HgPbCd2S2Te2 (Pc)

This crystal was built from HgZnSTe (R3m; itself made from HgTe by substitution) by replacing Zn by Cd, then making a 2 + 2 superlattice of Hg and Pb (11-20) planes (on the ordered crystal's own axes).

We optimised the atoms and lattice with plane-wave r2SCAN in VASP, keeping the symmetry. We then ran G0W0@PBEsol (VASP) on the result. For comparison we relaxed it with PBEsol (GPAW).

Computing times, on virtual CPUs of a shared AMD EPYC server
Method | k-points | One run
r2SCAN (VASP) | 4×4×3 | not given
r2SCAN (GPAW) | 4×4×3 | 21 min on 8 CPUs
PBEsol (GPAW) | 4×4×3 | 2.9 min on 6 CPUs
r2SCAN+D3(BJ) (VASP) | 4×4×3 | not given
mBEEF (VASP) | 4×4×3 | not given
M06-SX (VASP) | 2×2×2 | not given
G0W0@PBEsol (VASP) | 2×2×2 | not given
One run is the wall time to compute the 16-atom cell from scratch, at fixed geometry with those k-points, plus any analysis of its bands, orbitals and charges, which differs between methods.

The G0W0@PBEsol gap is rough, as its basis and k-mesh aren't fully converged. Spin-orbit coupling is left out of the properties listed below, though the crystal holds Hg, Pb and Te. The formation energy's elemental references include the S8 molecule.

Property | Method and value
Band gap (eV) | r2SCAN gives 1.55, G0W0@PBEsol gives 1.89, PBEsol gives 1.30
Formation energy (eV/atom) | r2SCAN gives −0.448, PBEsol gives −0.328
Volume per atom (Å³) | r2SCAN gives 32.05, PBEsol gives 30.86
Harmonic-mean electron mass (m_e) | r2SCAN gives 0.780

In r2SCAN the gap is indirect; the valence edge is mainly S p.

At 0 K, the machine-learned potential PET-OMAD-S finds no imaginary vibration at the zone centre.

data_HgPbCd2S2Te2
_symmetry_space_group_name_H-M 'Pc'
_symmetry_Int_Tables_number 7
_cell_length_a 7.519
_cell_length_b 9.138
_cell_length_c 8.019
_cell_angle_alpha 90
_cell_angle_beta 111.44
_cell_angle_gamma 90
loop_
_atom_site_label
_atom_site_fract_x
_atom_site_fract_y
_atom_site_fract_z
S1 0.3759 0.6251 0.0831
S2 0.3911 0.0973 0.1739
Cd1 0.0124 0.378 0.4869
Cd2 0.031 0.1131 0.0247
Te1 0.8695 0.371 0.1092
Te2 0.8958 0.1362 0.644
Pb1 0.432 0.6478 0.4558
Hg1 0.4923 0.1149 0.5225